Relaxed structures: WMo2TaN4

One point defect at a time was put into WMo2TaN4: N vacancy (next to 3 Mo and 3 Ta); W-on-Mo antisite. The perfect cell has 32 atoms. Its lattice was held, and the atoms relaxed.

A neutral N vacancy (next to 3 Mo and 3 Ta) in WMo2TaN4 (P-6m2), 32-atom cell, relaxed in r2SCAN:
{"group": "P3m1", "cell": {"a": 5.737, "c": 11.49}, "sites": [["Mo", "1c", "2/3", "1/3", 0.252], ["Mo", "1c", "2/3", "1/3", 0.7509], ["Mo", "3d", 0.1602, 0.3205, 0.7486], ["Mo", "3d", 0.1669, 0.3337, 0.2491], ["N", "1a", 0, 0, 0.6222], ["N", "1b", "1/3", "2/3", 0.1198], ["N", "1b", "1/3", "2/3", 0.8826], ["N", "3d", 0.0002, 0.5001, 0.3752], ["N", "3d", 0.3319, 0.1659, 0.1164], ["N", "3d", 0.3338, 0.1669, 0.884], ["N", "3d", 0.5, 0.0001, 0.6259], ["Ta", "1c", "2/3", "1/3", 0.5004], ["Ta", "3d", 0.1678, 0.3356, 0.4997], ["W", "1c", "2/3", "1/3", 0.0005], ["W", "3d", 0.1669, 0.3338, 0.9999]]}

A neutral N vacancy (next to 3 Mo and 3 Ta) in WMo2TaN4 (P-6m2), 32-atom cell, relaxed in PBEsol:
{"group": "P3m1", "cell": {"a": 5.713, "c": 11.395}, "sites": [["Mo", "1c", "2/3", "1/3", 0.2513], ["Mo", "1c", "2/3", "1/3", 0.7513], ["Mo", "3d", 0.1661, 0.3322, 0.7493], ["Mo", "3d", 0.1687, 0.3374, 0.2482], ["N", "1a", 0, 0, 0.6249], ["N", "1b", "1/3", "2/3", 0.1204], ["N", "1b", "1/3", "2/3", 0.8826], ["N", "3d", 0.0002, 0.5001, 0.6253], ["N", "3d", 0.0003, 0.5001, 0.3747], ["N", "3d", 0.3315, 0.1658, 0.1183], ["N", "3d", 0.334, 0.167, 0.882], ["Ta", "1c", "2/3", "1/3", 0.5004], ["Ta", "3d", 0.1672, 0.3344, 0.5], ["W", "1c", "2/3", "1/3", 0.0007], ["W", "3d", 0.1666, 0.3332, 0.9998]]}

A neutral W-on-Mo antisite in WMo2TaN4 (P-6m2), 32-atom cell, relaxed in r2SCAN:
{"group": "P3m1", "cell": {"a": 5.737, "c": 11.49}, "sites": [["Mo", "1a", 0, 0, 0.7491], ["Mo", "3d", 0.004, 0.502, 0.7487], ["Mo", "3d", 0.0096, 0.5048, 0.2509], ["N", "1b", "1/3", "2/3", 0.3777], ["N", "1b", "1/3", "2/3", 0.6229], ["N", "1c", "2/3", "1/3", 0.1168], ["N", "1c", "2/3", "1/3", 0.8838], ["N", "3d", 0.1655, 0.331, 0.1158], ["N", "3d", 0.1667, 0.3334, 0.8846], ["N", "3d", 0.3303, 0.1651, 0.3751], ["N", "3d", 0.3335, 0.1667, 0.6245], ["Ta", "1a", 0, 0, 0.5009], ["Ta", "3d", 0.5004, 0.0007, 0.5001], ["W", "1a", 0, 0, 0.2508], ["W", "1a", 0, 0, 0.9995], ["W", "3d", 0.5005, 0.001, 0.9999]]}

A neutral W-on-Mo antisite in WMo2TaN4 (P-6m2), 32-atom cell, relaxed in PBEsol:
{"group": "P3m1", "cell": {"a": 5.713, "c": 11.395}, "sites": [["Mo", "1a", 0, 0, 0.7499], ["Mo", "3d", 0.0008, 0.5004, 0.7498], ["Mo", "3d", 0.0042, 0.5021, 0.2501], ["N", "1b", "1/3", "2/3", 0.3761], ["N", "1b", "1/3", "2/3", 0.6245], ["N", "1c", "2/3", "1/3", 0.1179], ["N", "1c", "2/3", "1/3", 0.8823], ["N", "3d", 0.1655, 0.3311, 0.1176], ["N", "3d", 0.1669, 0.3337, 0.8823], ["N", "3d", 0.3309, 0.1655, 0.3748], ["N", "3d", 0.3335, 0.1667, 0.6251], ["Ta", "1a", 0, 0, 0.5008], ["Ta", "3d", 0.5001, 0.0003, 0.5002], ["W", "1a", 0, 0, 0.25], ["W", "1a", 0, 0, 0.9991], ["W", "3d", 0.5003, 0.0006, 0.9999]]}
